Relaxed structures: CdS

In CdS, one Cd atom in 18 was replaced by Mg, Ag or In. All runs used one cell of 36 atoms, in which the atoms and the lattice relaxed.

Mg substituting for Cd in CdS (P63mc), 1 in 18, relaxed in r2SCAN:
{"group": "R3m", "cell": {"a": 12.467, "c": 20.254}, "sites": [["Cd", "3a", 0, 0, 0.0558], ["Cd", "3a", 0, 0, 0.3892], ["Cd", "9b", 0.2208, 0.1104, 0.5565], ["Cd", "9b", 0.2216, 0.1108, 0.8879], ["Cd", "9b", 0.2222, 0.4443, 0.8891], ["Cd", "18c", 0.0012, 0.3341, 0.3892], ["Mg", "3a", 0, 0, 0.7224], ["S", "3a", 0, 0, 0.2636], ["S", "3a", 0, 0, 0.6008], ["S", "3a", 0, 0, 0.9301], ["S", "9b", 0.2157, 0.1078, 0.7619], ["S", "9b", 0.2222, 0.4443, 0.7635], ["S", "9b", 0.2222, 0.4444, 0.0972], ["S", "18c", 0.0005, 0.3335, 0.5966]]}

Mg substituting for Cd in CdS (P63mc), 1 in 18, relaxed in PBE:
{"group": "R3m", "cell": {"a": 12.563, "c": 20.438}, "sites": [["Cd", "3a", 0, 0, 0.389], ["Cd", "3a", 0, 0, 0.7225], ["Cd", "9b", 0.2208, 0.1104, 0.8898], ["Cd", "9b", 0.2216, 0.1108, 0.2212], ["Cd", "9b", 0.2222, 0.4444, 0.2224], ["Cd", "18c", 0.0012, 0.3342, 0.7225], ["Mg", "3a", 0, 0, 0.0557], ["S", "3a", 0, 0, 0.2634], ["S", "3a", 0, 0, 0.597], ["S", "3a", 0, 0, 0.9341], ["S", "9b", 0.2157, 0.1078, 0.0952], ["S", "9b", 0.2222, 0.4443, 0.4306], ["S", "9b", 0.2222, 0.4443, 0.0969], ["S", "18c", 0.0006, 0.3335, 0.93]]}

Ag substituting for Cd in CdS (P63mc), 1 in 18, spin-polarized, relaxed in r2SCAN:
{"group": "R3m", "cell": {"a": 12.451, "c": 20.335}, "sites": [["Ag", "3a", 0, 0, 0.055], ["Cd", "3a", 0, 0, 0.3891], ["Cd", "3a", 0, 0, 0.7226], ["Cd", "9b", 0.2201, 0.11, 0.8887], ["Cd", "9b", 0.2221, 0.111, 0.2218], ["Cd", "9b", 0.2221, 0.4442, 0.2225], ["Cd", "18c", 0.0024, 0.3351, 0.7223], ["S", "3a", 0, 0, 0.2641], ["S", "3a", 0, 0, 0.5971], ["S", "3a", 0, 0, 0.9304], ["S", "9b", 0.2198, 0.1099, 0.0972], ["S", "9b", 0.2218, 0.4436, 0.4297], ["S", "9b", 0.2221, 0.4441, 0.0971], ["S", "18c", 0.0005, 0.3337, 0.597]]}

Ag substituting for Cd in CdS (P63mc), 1 in 18, spin-polarized, relaxed in PBE:
{"group": "R3m", "cell": {"a": 12.553, "c": 20.5}, "sites": [["Ag", "3a", 0, 0, 0.0553], ["Cd", "3a", 0, 0, 0.3888], ["Cd", "3a", 0, 0, 0.7226], ["Cd", "9b", 0.2199, 0.1099, 0.8889], ["Cd", "9b", 0.2221, 0.4443, 0.2224], ["Cd", "9b", 0.2222, 0.4443, 0.8881], ["Cd", "18c", 0.0024, 0.3349, 0.7225], ["S", "3a", 0, 0, 0.2638], ["S", "3a", 0, 0, 0.5971], ["S", "3a", 0, 0, 0.931], ["S", "9b", 0.2198, 0.1099, 0.0969], ["S", "9b", 0.2219, 0.4439, 0.43], ["S", "9b", 0.2221, 0.4442, 0.097], ["S", "18c", 0.0004, 0.3336, 0.597]]}

In substituting for Cd in CdS (P63mc), 1 in 18, relaxed in r2SCAN:
{"group": "R3m", "cell": {"a": 12.526, "c": 20.392}, "sites": [["Cd", "3a", 0, 0, 0.0562], ["Cd", "3a", 0, 0, 0.3882], ["Cd", "9b", 0.2211, 0.4423, 0.2221], ["Cd", "9b", 0.2219, 0.1109, 0.2222], ["Cd", "9b", 0.2221, 0.1111, 0.8902], ["Cd", "18c", 0.0011, 0.336, 0.7219], ["In", "3a", 0, 0, 0.7228], ["S", "3a", 0, 0, 0.2632], ["S", "3a", 0, 0, 0.5982], ["S", "3a", 0, 0, 0.9304], ["S", "9b", 0.2209, 0.1104, 0.7632], ["S", "9b", 0.2213, 0.1107, 0.4305], ["S", "9b", 0.2222, 0.4443, 0.7635], ["S", "18c", 0.0002, 0.3334, 0.93]]}
